Relaxed structures: TaVSi4

Biaxial strain was applied to TaVSi4 in the (001) plane. Positive strain is tensile. Indices refer to the conventional cell of the ordered crystal (P2). On the hexagonal axes of the simpler crystal in which V and Ta aren't told apart, (001) is of the type {10-10}. The atoms and the rest of the lattice relaxed, so that the only stress is the imposed one.

TaVSi4 (P2), +1% biaxial strain in the (001) plane, relaxed in LDA:
{"group": "P2", "cell": {"a": 4.625, "b": 12.93, "c": 4.64, "beta": 119.66}, "sites": [["Si", "2e", 0.1604, 0.418, 0.8413], ["Si", "2e", 0.1667, 0.2537, 0.3244], ["Si", "2e", 0.168, 0.7535, 0.3212], ["Si", "2e", 0.1693, 0.912, 0.8426], ["Si", "2e", 0.3214, 0.0779, 0.1647], ["Si", "2e", 0.3267, 0.5847, 0.1632], ["Ta", "1b", 0, 0.0824, 0.5], ["Ta", "1b", 0, 0.5854, 0.5], ["Ta", "1c", 0.5, 0.2487, 0], ["V", "1c", 0.5, 0.7492, 0], ["V", "1d", 0.5, 0.4188, 0.5], ["V", "1d", 0.5, 0.9156, 0.5]]}

TaVSi4 (P2), +2% biaxial strain in the (001) plane, relaxed in LDA:
{"group": "P2", "cell": {"a": 4.622, "b": 13.058, "c": 4.638, "beta": 118.97}, "sites": [["Si", "2e", 0.1611, 0.418, 0.8403], ["Si", "2e", 0.1658, 0.2538, 0.3248], ["Si", "2e", 0.1675, 0.7536, 0.3209], ["Si", "2e", 0.1696, 0.9121, 0.8416], ["Si", "2e", 0.3218, 0.0779, 0.1638], ["Si", "2e", 0.327, 0.5846, 0.1626], ["Ta", "1b", 0, 0.0822, 0.5], ["Ta", "1b", 0, 0.5851, 0.5], ["Ta", "1c", 0.5, 0.2489, 0], ["V", "1c", 0.5, 0.7495, 0], ["V", "1d", 0.5, 0.4187, 0.5], ["V", "1d", 0.5, 0.9156, 0.5]]}

TaVSi4 (P2), +3% biaxial strain in the (001) plane, relaxed in LDA:
{"group": "P2", "cell": {"a": 4.621, "b": 13.186, "c": 4.637, "beta": 118.29}, "sites": [["Si", "2e", 0.1617, 0.418, 0.8394], ["Si", "2e", 0.1649, 0.2538, 0.3251], ["Si", "2e", 0.1669, 0.7536, 0.3206], ["Si", "2e", 0.1698, 0.9122, 0.8406], ["Si", "2e", 0.3222, 0.0778, 0.163], ["Si", "2e", 0.3272, 0.5845, 0.1619], ["Ta", "1b", 0, 0.082, 0.5], ["Ta", "1b", 0, 0.5848, 0.5], ["Ta", "1c", 0.5, 0.2493, 0], ["V", "1c", 0.5, 0.7498, 0], ["V", "1d", 0.5, 0.4187, 0.5], ["V", "1d", 0.5, 0.9156, 0.5]]}

TaVSi4 (P2), +3% biaxial strain in the (001) plane, other dimensions held, relaxed in LDA:
{"group": "P2", "cell": {"a": 4.663, "b": 13.186, "c": 4.679, "beta": 118.9}, "sites": [["Si", "2e", 0.161, 0.4179, 0.8401], ["Si", "2e", 0.1656, 0.2537, 0.3247], ["Si", "2e", 0.1671, 0.7535, 0.3206], ["Si", "2e", 0.1695, 0.9123, 0.8414], ["Si", "2e", 0.3218, 0.078, 0.1637], ["Si", "2e", 0.327, 0.5845, 0.1625], ["Ta", "1b", 0, 0.0822, 0.5], ["Ta", "1b", 0, 0.585, 0.5], ["Ta", "1c", 0.5, 0.249, 0], ["V", "1c", 0.5, 0.7496, 0], ["V", "1d", 0.5, 0.4186, 0.5], ["V", "1d", 0.5, 0.9156, 0.5]]}
